Crystal record: LiAg3C4N4S4 (P1)

LiAg3C4N4S4 was modelled from AgCNS (C2/c) by replacing 25% of the Ag by Au in an ordered pattern, then replacing Au by Li.

VASP relaxed the cell in PBEsol, with PBE PAW potentials (Li_sv, C, N, S, Ag), a 520 eV cutoff, Gaussian smearing of 0.02 eV. That geometry also served for the hybrid HSE06 (VASP). A copy was also relaxed with the machine-learned potential PET-OMAD-S.

Computing times, on virtual CPUs of a shared Intel Xeon server
Method | k-points | One run
PBEsol (VASP) | 4×4×3 | 3.6 min on 4 CPUs
r2SCAN (VASP) | 4×4×3 | 11 min on 6 CPUs
sX-LDA (VASP) | 3×3×2 | 7.1 min on 16 CPUs
HSE06 (VASP) | 3×3×2 | 5.6 min on 16 CPUs
PET-OMAD-S | n/a | under 1 s on 1 CPU
One run is the wall time to compute the 16-atom cell from scratch, at fixed geometry with those k-points, plus any analysis of its bands, orbitals and charges, which differs between methods. Semilocal runs correct the energies, forces and stresses of HSE06 (VASP) for a coarse k-mesh, and a single run's time leaves them out.

The formation energy's elemental references include diamond-cubic C and the S8 molecule. The HSE06 k-mesh is coarse, which can put its gap about 0.05 eV off.

Triclinic, P1 (No. 1), with a = 6.104 Å, b = 6.160 Å, c = 7.743 Å, α = 80.3°, β = 81.3°, γ = 76.3°
C (0.249, 0.439, 0.561), (0.748, 0.571, 0.430), (0.559, 0.750, 0.932), (0.429, 0.246, 0.071)
N (0.230, 0.624, 0.487), (0.764, 0.381, 0.494), (0.368, 0.760, 0.992), (0.620, 0.226, 0.010)
S (0.826, 0.729, 0.846), (0.165, 0.268, 0.163), (0.275, 0.180, 0.668), (0.723, 0.834, 0.337)
Li (0.076, 0.715, 0.114)
Ag (0.938, 0.272, 0.879), (0.256, 0.966, 0.417), (0.774, 0.039, 0.598)

At 0 K, PET-OMAD-S finds no imaginary vibration in a supercell of 64 atoms. In PBEsol it is unstable against its elements.

Property | Method and value
Band gap (eV) | PBEsol gives 2.70, HSE06 gives 4.06
Formation energy (eV/atom) | PBEsol gives 0.111, PET-OMAD-S gives 0.117
Volume per atom (Å³) | PBEsol gives 17.31, PET-OMAD-S gives 17.48
Bulk modulus (GPa) | PET-OMAD-S gives 22

In PBEsol the gap is indirect; the valence edge is mainly Ag d and S p.